Relaxed structures: W3S4Se2

In W3S4Se2, one S atom in 16 (site 2 of 4) was replaced by Cl, Br or I. All runs used one cell of 36 atoms, in which the atoms and the lattice relaxed.

W3S4Se2 (P3m1), relaxed in PBE+D3(BJ) (GPAW):
{"group": "P3m1", "cell": {"a": 3.197, "c": 18.463}, "sites": [["S", "1a", 0, 0, 0.2405], ["S", "1b", "1/3", "2/3", 0.7609], ["S", "1c", "2/3", "1/3", 0.0852], ["S", "1c", "2/3", "1/3", 0.9162], ["Se", "1a", 0, 0, 0.4178], ["Se", "1b", "1/3", "2/3", 0.5836], ["W", "1a", 0, 0, 0.0007], ["W", "1b", "1/3", "2/3", 0.3243], ["W", "1c", "2/3", "1/3", 0.677]]}

Cl substituting for S (site 2 of 4) in W3S4Se2 (P3m1), 1 in 16, relaxed in PBE+D3(BJ) (GPAW):
{"group": "P3m1", "cell": {"a": 6.39, "c": 18.477}, "sites": [["Cl", "1a", 0, 0, 0.9095], ["S", "1a", 0, 0, 0.0829], ["S", "1b", "1/3", "2/3", 0.2392], ["S", "1c", "2/3", "1/3", 0.7591], ["S", "3d", 0.0025, 0.5013, 0.0856], ["S", "3d", 0.1666, 0.3332, 0.7589], ["S", "3d", 0.3332, 0.1666, 0.239], ["S", "3d", 0.5006, 0.0012, 0.9157], ["Se", "1b", "1/3", "2/3", 0.4163], ["Se", "1c", "2/3", "1/3", 0.5815], ["Se", "3d", 0.1667, 0.3334, 0.5816], ["Se", "3d", 0.3333, 0.1667, 0.4164], ["W", "1a", 0, 0, 0.323], ["W", "1b", "1/3", "2/3", 0.6753], ["W", "1c", "2/3", "1/3", 0.0007], ["W", "3d", 0.1697, 0.3394, 0.0008], ["W", "3d", 0.3339, 0.1669, 0.6751], ["W", "3d", 0.5002, 0.0005, 0.3229]]}

Br substituting for S (site 2 of 4) in W3S4Se2 (P3m1), 1 in 16, relaxed in PBE+D3(BJ) (GPAW):
{"group": "P3m1", "cell": {"a": 6.398, "c": 18.563}, "sites": [["Br", "1a", 0, 0, 0.9031], ["S", "1a", 0, 0, 0.0839], ["S", "1b", "1/3", "2/3", 0.2399], ["S", "1c", "2/3", "1/3", 0.7575], ["S", "3d", 0.0019, 0.501, 0.0872], ["S", "3d", 0.1671, 0.3343, 0.7569], ["S", "3d", 0.3331, 0.1665, 0.2397], ["S", "3d", 0.5005, 0.001, 0.9181], ["Se", "1b", "1/3", "2/3", 0.416], ["Se", "1c", "2/3", "1/3", 0.5806], ["Se", "3d", 0.1665, 0.333, 0.5805], ["Se", "3d", 0.3334, 0.1667, 0.4161], ["W", "1a", 0, 0, 0.3232], ["W", "1b", "1/3", "2/3", 0.6735], ["W", "1c", "2/3", "1/3", 0.0026], ["W", "3d", 0.1701, 0.3403, 0.0028], ["W", "3d", 0.334, 0.167, 0.6738], ["W", "3d", 0.5002, 0.0004, 0.3232]]}

I substituting for S (site 2 of 4) in W3S4Se2 (P3m1), 1 in 16, relaxed in PBE+D3(BJ) (GPAW):
{"group": "P3m1", "cell": {"a": 6.408, "c": 18.769}, "sites": [["I", "1a", 0, 0, 0.897], ["S", "1a", 0, 0, 0.0865], ["S", "1b", "1/3", "2/3", 0.2413], ["S", "1c", "2/3", "1/3", 0.7534], ["S", "3d", 0.0008, 0.5004, 0.0903], ["S", "3d", 0.1679, 0.3358, 0.7522], ["S", "3d", 0.3331, 0.1665, 0.2413], ["S", "3d", 0.5001, 0.0002, 0.9231], ["Se", "1b", "1/3", "2/3", 0.4154], ["Se", "1c", "2/3", "1/3", 0.5783], ["Se", "3d", 0.1663, 0.3326, 0.5781], ["Se", "3d", 0.3335, 0.1668, 0.4155], ["W", "1a", 0, 0, 0.3237], ["W", "1b", "1/3", "2/3", 0.6695], ["W", "1c", "2/3", "1/3", 0.0063], ["W", "3d", 0.1704, 0.3409, 0.0069], ["W", "3d", 0.3342, 0.1671, 0.6703], ["W", "3d", 0.5001, 0.0001, 0.3236]]}
